Relaxed structures: ZrSiC2

The Si and Zr atoms of ZrSiC2 were arranged in different patterns on the sites that they share. All patterns used one cell of 16 atoms with 8 of these sites, and the atoms and the lattice relaxed.

ZrSiC2 (P3m1), P3m1 order with 38% unlike pairs, relaxed in PBEsol (VASP):
{"group": "P3m1", "cell": {"a": 3.322, "c": 22.085}, "sites": [["C", "1a", 0, 0, 0.2683], ["C", "1a", 0, 0, 0.4912], ["C", "1a", 0, 0, 0.7389], ["C", "1a", 0, 0, 0.9866], ["C", "1b", "1/3", "2/3", 0.1281], ["C", "1b", "1/3", "2/3", 0.6309], ["C", "1c", "2/3", "1/3", 0.3796], ["C", "1c", "2/3", "1/3", 0.8788], ["Si", "1a", 0, 0, 0.3542], ["Si", "1b", "1/3", "2/3", 0.7147], ["Si", "1c", "2/3", "1/3", 0.4667], ["Si", "1c", "2/3", "1/3", 0.9628], ["Zr", "1a", 0, 0, 0.0891], ["Zr", "1a", 0, 0, 0.5931], ["Zr", "1a", 0, 0, 0.8407], ["Zr", "1b", "1/3", "2/3", 0.2281]]}

ZrSiC2 (P3m1), P3m1 order with 25% unlike pairs, relaxed in PBEsol (VASP):
{"group": "P3m1", "cell": {"a": 3.316, "c": 11.057}, "sites": [["C", "1a", 0, 0, 0.5005], ["C", "1a", 0, 0, 0.9972], ["C", "1b", "1/3", "2/3", 0.2789], ["C", "1c", "2/3", "1/3", 0.7192], ["Si", "1a", 0, 0, 0.3267], ["Si", "1c", "2/3", "1/3", 0.5518], ["Zr", "1a", 0, 0, 0.7985], ["Zr", "1b", "1/3", "2/3", 0.0753]]}

ZrSiC2 (P3m1), P3m1 order with 12% unlike pairs, unstable to distortion according to a learned potential, relaxed in PBEsol (VASP):
{"group": "P3m1", "cell": {"a": 3.307, "c": 22.217}, "sites": [["C", "1a", 0, 0, 0.0134], ["C", "1a", 0, 0, 0.2369], ["C", "1a", 0, 0, 0.4877], ["C", "1a", 0, 0, 0.7654], ["C", "1b", "1/3", "2/3", 0.1247], ["C", "1b", "1/3", "2/3", 0.6276], ["C", "1c", "2/3", "1/3", 0.3473], ["C", "1c", "2/3", "1/3", 0.904], ["Si", "1a", 0, 0, 0.0991], ["Si", "1a", 0, 0, 0.323], ["Si", "1b", "1/3", "2/3", 0.2108], ["Si", "1c", "2/3", "1/3", 0.9872], ["Zr", "1a", 0, 0, 0.5866], ["Zr", "1a", 0, 0, 0.864], ["Zr", "1b", "1/3", "2/3", 0.726], ["Zr", "1c", "2/3", "1/3", 0.4482]]}
